Relaxed structures: V2GaS4

A uniaxial stress strained V2GaS4 along [110]. Positive strain is tensile. Indices refer to the conventional cell of the ordered crystal (I41/amd). On the cubic axes of the simpler crystal in which V and Ga aren't told apart, [110] is of the type <100>. The atoms and the rest of the lattice relaxed, so that the only stress is the imposed one.

V2GaS4 (I41/amd), spin-polarized, relaxed in r2SCAN:
{"group": "I4_1/amd", "origin": 2, "cell": {"a": 7.053, "c": 10.272}, "sites": [["Ga", "4a", 0, 0.25, 0.875], ["S", "16h", 0, 0.009, 0.2593], ["V", "8d", 0, 0, 0.5]]}

V2GaS4 (I41/amd), -2% uniaxial strain along [110], spin-polarized, relaxed in PBEsol:
{"group": "Fddd", "origin": 2, "cell": {"a": 9.714, "b": 9.96, "c": 10.059}, "sites": [["Ga", "8b", 0.125, 0.125, 0.625], ["S", "32h", 0.0036, 0.0084, 0.2397], ["V", "16c", 0, 0, 0]]}

V2GaS4 (I41/amd), -2% uniaxial strain along [110], spin-polarized, relaxed in r2SCAN:
{"group": "C2/c", "cell": {"a": 9.774, "b": 10.331, "c": 7.009, "beta": 134.18}, "sites": [["Ga", "4e", 0, 0.125, 0.25], ["S", "8f", 0.0051, 0.2605, 0.5126], ["S", "8f", 0.2426, 0.4895, 0.9874], ["V", "4b", 0, 0.5, 0], ["V", "4c", 0.25, 0.25, 0]]}

V2GaS4 (I41/amd), -1% uniaxial strain along [110], spin-polarized, relaxed in PBEsol:
{"group": "Fddd", "origin": 2, "cell": {"a": 9.813, "b": 9.932, "c": 10.017}, "sites": [["Ga", "8b", 0.125, 0.125, 0.625], ["S", "32h", 0.0055, 0.0077, 0.2408], ["V", "16c", 0, 0, 0]]}

V2GaS4 (I41/amd), -1% uniaxial strain along [110], spin-polarized, relaxed in r2SCAN:
{"group": "C2/c", "cell": {"a": 9.874, "b": 10.302, "c": 7.031, "beta": 134.59}, "sites": [["Ga", "4e", 0, 0.125, 0.25], ["S", "8f", 0.0025, 0.2599, 0.5108], ["S", "8f", 0.2418, 0.4901, 0.9893], ["V", "4b", 0, 0.5, 0], ["V", "4c", 0.25, 0.25, 0]]}

V2GaS4 (I41/amd), +1% uniaxial strain along [110], spin-polarized, relaxed in PBEsol:
{"group": "Fddd", "origin": 2, "cell": {"a": 9.896, "b": 9.909, "c": 10.012}, "sites": [["Ga", "8b", 0.125, 0.125, 0.625], ["S", "32h", 0.007, 0.0068, 0.2409], ["V", "16c", 0, 0, 0]]}

V2GaS4 (I41/amd), +2% uniaxial strain along [110], spin-polarized, relaxed in PBEsol:
{"group": "Fddd", "origin": 2, "cell": {"a": 9.846, "b": 9.886, "c": 10.111}, "sites": [["Ga", "8a", 0.125, 0.125, 0.125], ["S", "32h", 0.0053, 0.0069, 0.7393], ["V", "16d", 0, 0, 0.5]]}

V2GaS4 (I41/amd), +2% uniaxial strain along [110], spin-polarized, relaxed in r2SCAN:
{"group": "Fddd", "origin": 2, "cell": {"a": 9.902, "b": 10.173, "c": 10.216}, "sites": [["Ga", "8a", 0.125, 0.125, 0.125], ["S", "32h", 0.0029, 0.0073, 0.7418], ["V", "16d", 0, 0, 0.5]]}

V2GaS4 (I41/amd), +2% uniaxial strain along [110], other dimensions held, spin-polarized, relaxed in PBEsol:
{"group": "Fddd", "origin": 2, "cell": {"a": 9.912, "b": 9.965, "c": 10.111}, "sites": [["Ga", "8b", 0.125, 0.125, 0.625], ["S", "32h", 0.0065, 0.0069, 0.2401], ["V", "16c", 0, 0, 0]]}
